Relaxed structures: MgZr2As2

In MgZr2As2, one Zr atom in 12 was replaced by Sc, Ti or W. All runs used one cell of 30 atoms, in which the atoms and the lattice relaxed.

MgZr2As2 (P4/mbm), relaxed in PBEsol:
{"group": "P4/mbm", "cell": {"a": 7.293, "c": 3.554}, "sites": [["As", "4g", 0.148, 0.352, 0], ["Mg", "2a", 0, 0, 0], ["Zr", "4h", 0.1467, 0.6467, 0.5]]}

MgZr2As2 (P4/mbm), relaxed in HSE06:
{"group": "P4/mbm", "cell": {"a": 7.327, "c": 3.584}, "sites": [["As", "4g", 0.1492, 0.3508, 0], ["Mg", "2a", 0, 0, 0], ["Zr", "4h", 0.1448, 0.6448, 0.5]]}

MgZr2As2 (P4/mbm), relaxed in HSE12:
{"group": "P4/mbm", "cell": {"a": 7.319, "c": 3.583}, "sites": [["As", "4g", 0.1494, 0.3506, 0], ["Mg", "2a", 0, 0, 0], ["Zr", "4h", 0.1446, 0.6446, 0.5]]}

Sc substituting for Zr in MgZr2As2 (P4/mbm), 1 in 12, relaxed in r2SCAN:
{"group": "Amm2", "cell": {"a": 10.822, "b": 10.391, "c": 10.375}, "sites": [["As", "2b", 0.5, 0, 0.1509], ["As", "2b", 0.5, 0, 0.8497], ["As", "4c", 0.1662, 0, 0.1501], ["As", "4c", 0.1677, 0, 0.848], ["As", "4e", 0.5, 0.1508, 0.4998], ["As", "8f", 0.1667, 0.1509, 0.5004], ["Mg", "4e", 0.5, 0.2493, 0.2499], ["Mg", "8f", 0.1671, 0.2499, 0.7504], ["Sc", "2a", 0, 0, 0.6485], ["Zr", "2a", 0, 0, 0.3565], ["Zr", "4c", 0.3323, 0, 0.3554], ["Zr", "4c", 0.3344, 0, 0.6447], ["Zr", "4d", 0, 0.1446, 0.9987], ["Zr", "8f", 0.3332, 0.1447, 0.9995]]}

Sc substituting for Zr in MgZr2As2 (P4/mbm), 1 in 12, relaxed in PBEsol:
{"group": "Amm2", "cell": {"a": 10.667, "b": 10.324, "c": 10.3}, "sites": [["As", "2b", 0.5, 0, 0.1485], ["As", "2b", 0.5, 0, 0.852], ["As", "4c", 0.1661, 0, 0.1478], ["As", "4c", 0.1677, 0, 0.8502], ["As", "4e", 0.5, 0.1486, 0.4996], ["As", "8f", 0.1668, 0.1488, 0.5005], ["Mg", "4e", 0.5, 0.2494, 0.2498], ["Mg", "8f", 0.1674, 0.2499, 0.2504], ["Sc", "2a", 0, 0, 0.6498], ["Zr", "2a", 0, 0, 0.3551], ["Zr", "4c", 0.3323, 0, 0.3538], ["Zr", "4c", 0.3343, 0, 0.6462], ["Zr", "4d", 0, 0.146, 0.9988], ["Zr", "8f", 0.3332, 0.1462, 0.9996]]}

Sc substituting for Zr in MgZr2As2 (P4/mbm), 1 in 12, relaxed in HSE06:
{"group": "Amm2", "cell": {"a": 10.756, "b": 10.37, "c": 10.358}, "sites": [["As", "2b", 0.5, 0, 0.1497], ["As", "2b", 0.5, 0, 0.8508], ["As", "4c", 0.1663, 0, 0.1487], ["As", "4c", 0.1679, 0, 0.8494], ["As", "4e", 0.5, 0.1496, 0.4999], ["As", "8f", 0.1668, 0.1497, 0.5004], ["Mg", "4e", 0.5, 0.2494, 0.2498], ["Mg", "8f", 0.1672, 0.2499, 0.2505], ["Sc", "2a", 0, 0, 0.6484], ["Zr", "2a", 0, 0, 0.3561], ["Zr", "4c", 0.3325, 0, 0.3557], ["Zr", "4c", 0.3343, 0, 0.6447], ["Zr", "4d", 0, 0.1446, 0.9987], ["Zr", "8f", 0.3333, 0.1446, 0.9995]]}

Sc substituting for Zr in MgZr2As2 (P4/mbm), 1 in 12, relaxed in HSE12:
{"group": "Amm2", "cell": {"a": 10.753, "b": 10.36, "c": 10.347}, "sites": [["As", "2b", 0.5, 0, 0.1498], ["As", "2b", 0.5, 0, 0.8507], ["As", "4c", 0.1664, 0, 0.1487], ["As", "4c", 0.1678, 0, 0.8493], ["As", "4e", 0.5, 0.1497, 0.4999], ["As", "8f", 0.1668, 0.1497, 0.5005], ["Mg", "4e", 0.5, 0.2494, 0.2498], ["Mg", "8f", 0.167, 0.2499, 0.2505], ["Sc", "2a", 0, 0, 0.6479], ["Zr", "2a", 0, 0, 0.3561], ["Zr", "4c", 0.3326, 0, 0.3559], ["Zr", "4c", 0.3343, 0, 0.6446], ["Zr", "4d", 0, 0.1445, 0.9988], ["Zr", "8f", 0.3333, 0.1444, 0.9994]]}

Ti substituting for Zr in MgZr2As2 (P4/mbm), 1 in 12, relaxed in r2SCAN:
{"group": "Amm2", "cell": {"a": 10.775, "b": 10.382, "c": 10.33}, "sites": [["As", "2b", 0.5, 0, 0.1493], ["As", "2b", 0.5, 0, 0.8493], ["As", "4c", 0.1615, 0, 0.8458], ["As", "4c", 0.1669, 0, 0.1505], ["As", "4e", 0.5, 0.1505, 0.5005], ["As", "8f", 0.165, 0.1492, 0.5023], ["Mg", "4e", 0.5, 0.2496, 0.2499], ["Mg", "8f", 0.1642, 0.2494, 0.7504], ["Ti", "2a", 0, 0, 0.6387], ["Zr", "2a", 0, 0, 0.3585], ["Zr", "4c", 0.3324, 0, 0.6462], ["Zr", "4c", 0.333, 0, 0.3555], ["Zr", "4d", 0, 0.1451, 0.0015], ["Zr", "8f", 0.3319, 0.145, 0.9983]]}

Ti substituting for Zr in MgZr2As2 (P4/mbm), 1 in 12, relaxed in PBEsol:
{"group": "Amm2", "cell": {"a": 10.616, "b": 10.311, "c": 10.263}, "sites": [["As", "2b", 0.5, 0, 0.1468], ["As", "2b", 0.5, 0, 0.8516], ["As", "4c", 0.161, 0, 0.8479], ["As", "4c", 0.1672, 0, 0.1481], ["As", "4e", 0.5, 0.1482, 0.5007], ["As", "8f", 0.1647, 0.1466, 0.5027], ["Mg", "4e", 0.5, 0.2494, 0.2499], ["Mg", "8f", 0.1641, 0.2497, 0.7506], ["Ti", "2a", 0, 0, 0.6402], ["Zr", "2a", 0, 0, 0.3561], ["Zr", "4c", 0.3325, 0, 0.6482], ["Zr", "4c", 0.3329, 0, 0.3541], ["Zr", "4d", 0, 0.1468, 0.0016], ["Zr", "8f", 0.3319, 0.1467, 0.9978]]}

Ti substituting for Zr in MgZr2As2 (P4/mbm), 1 in 12, relaxed in HSE06:
{"group": "Amm2", "cell": {"a": 10.711, "b": 10.365, "c": 10.3}, "sites": [["As", "2b", 0.5, 0, 0.1481], ["As", "2b", 0.5, 0, 0.8505], ["As", "4c", 0.1613, 0, 0.847], ["As", "4c", 0.167, 0, 0.1495], ["As", "4e", 0.5, 0.1494, 0.5003], ["As", "8f", 0.1652, 0.1483, 0.5023], ["Mg", "4e", 0.5, 0.2496, 0.2498], ["Mg", "8f", 0.1647, 0.2496, 0.7505], ["Ti", "2a", 0, 0, 0.6381], ["Zr", "2a", 0, 0, 0.3588], ["Zr", "4c", 0.3324, 0, 0.6459], ["Zr", "4c", 0.3331, 0, 0.3555], ["Zr", "4d", 0, 0.1449, 0.0018], ["Zr", "8f", 0.332, 0.1449, 0.9985]]}

Ti substituting for Zr in MgZr2As2 (P4/mbm), 1 in 12, relaxed in HSE12:
{"group": "Amm2", "cell": {"a": 10.71, "b": 10.353, "c": 10.286}, "sites": [["As", "2b", 0.5, 0, 0.1483], ["As", "2b", 0.5, 0, 0.8503], ["As", "4c", 0.1613, 0, 0.8469], ["As", "4c", 0.167, 0, 0.1496], ["As", "4e", 0.5, 0.1495, 0.5002], ["As", "8f", 0.1653, 0.1485, 0.5022], ["Mg", "4e", 0.5, 0.2497, 0.2498], ["Mg", "8f", 0.1649, 0.2496, 0.7505], ["Ti", "2a", 0, 0, 0.638], ["Zr", "2a", 0, 0, 0.3591], ["Zr", "4c", 0.3325, 0, 0.6457], ["Zr", "4c", 0.3331, 0, 0.3556], ["Zr", "4d", 0, 0.1447, 0.0017], ["Zr", "8f", 0.332, 0.1448, 0.9985]]}

W substituting for Zr in MgZr2As2 (P4/mbm), 1 in 12, relaxed in r2SCAN:
{"group": "Amm2", "cell": {"a": 10.694, "b": 10.379, "c": 10.341}, "sites": [["As", "2b", 0.5, 0, 0.1481], ["As", "2b", 0.5, 0, 0.8492], ["As", "4c", 0.1569, 0, 0.8457], ["As", "4c", 0.1691, 0, 0.15], ["As", "4e", 0.5, 0.1497, 0.5021], ["As", "8f", 0.1636, 0.1468, 0.5024], ["Mg", "4e", 0.5, 0.2498, 0.2503], ["Mg", "8f", 0.1586, 0.2483, 0.75], ["W", "2a", 0, 0, 0.6343], ["Zr", "2a", 0, 0, 0.3546], ["Zr", "4c", 0.3298, 0, 0.6484], ["Zr", "4c", 0.333, 0, 0.3553], ["Zr", "4d", 0, 0.1464, 0.0053], ["Zr", "8f", 0.3308, 0.1461, 0.9974]]}

W substituting for Zr in MgZr2As2 (P4/mbm), 1 in 12, relaxed in PBEsol:
{"group": "Amm2", "cell": {"a": 10.538, "b": 10.322, "c": 10.272}, "sites": [["As", "2b", 0.5, 0, 0.1452], ["As", "2b", 0.5, 0, 0.8514], ["As", "4c", 0.1565, 0, 0.8479], ["As", "4c", 0.1696, 0, 0.1479], ["As", "4e", 0.5, 0.1472, 0.5024], ["As", "8f", 0.1634, 0.1448, 0.5026], ["Mg", "4e", 0.5, 0.2496, 0.2503], ["Mg", "8f", 0.1592, 0.2486, 0.7501], ["W", "2a", 0, 0, 0.6367], ["Zr", "2a", 0, 0, 0.3525], ["Zr", "4c", 0.3299, 0, 0.6502], ["Zr", "4c", 0.3335, 0, 0.3542], ["Zr", "4d", 0, 0.1476, 0.0056], ["Zr", "8f", 0.3309, 0.1477, 0.9966]]}

W substituting for Zr in MgZr2As2 (P4/mbm), 1 in 12, relaxed in HSE06:
{"group": "Amm2", "cell": {"a": 10.625, "b": 10.351, "c": 10.319}, "sites": [["As", "2b", 0.5, 0, 0.1467], ["As", "2b", 0.5, 0, 0.8501], ["As", "4c", 0.1564, 0, 0.8471], ["As", "4c", 0.1698, 0, 0.149], ["As", "4e", 0.5, 0.1484, 0.5023], ["As", "8f", 0.1635, 0.1457, 0.5021], ["Mg", "4e", 0.5, 0.2498, 0.2503], ["Mg", "8f", 0.1583, 0.2482, 0.7501], ["W", "2a", 0, 0, 0.6332], ["Zr", "2a", 0, 0, 0.3536], ["Zr", "4c", 0.3296, 0, 0.6484], ["Zr", "4c", 0.333, 0, 0.3552], ["Zr", "4d", 0, 0.147, 0.0067], ["Zr", "8f", 0.3308, 0.1462, 0.9974]]}

W substituting for Zr in MgZr2As2 (P4/mbm), 1 in 12, relaxed in HSE12:
{"group": "Amm2", "cell": {"a": 10.622, "b": 10.335, "c": 10.309}, "sites": [["As", "2b", 0.5, 0, 0.1469], ["As", "2b", 0.5, 0, 0.8498], ["As", "4c", 0.1563, 0, 0.8471], ["As", "4c", 0.17, 0, 0.1492], ["As", "4e", 0.5, 0.1485, 0.5023], ["As", "8f", 0.1635, 0.1457, 0.5019], ["Mg", "4e", 0.5, 0.2498, 0.2504], ["Mg", "8f", 0.1576, 0.248, 0.75], ["W", "2a", 0, 0, 0.6326], ["Zr", "2a", 0, 0, 0.3536], ["Zr", "4c", 0.3295, 0, 0.6481], ["Zr", "4c", 0.3329, 0, 0.3553], ["Zr", "4d", 0, 0.147, 0.0072], ["Zr", "8f", 0.3307, 0.146, 0.9976]]}
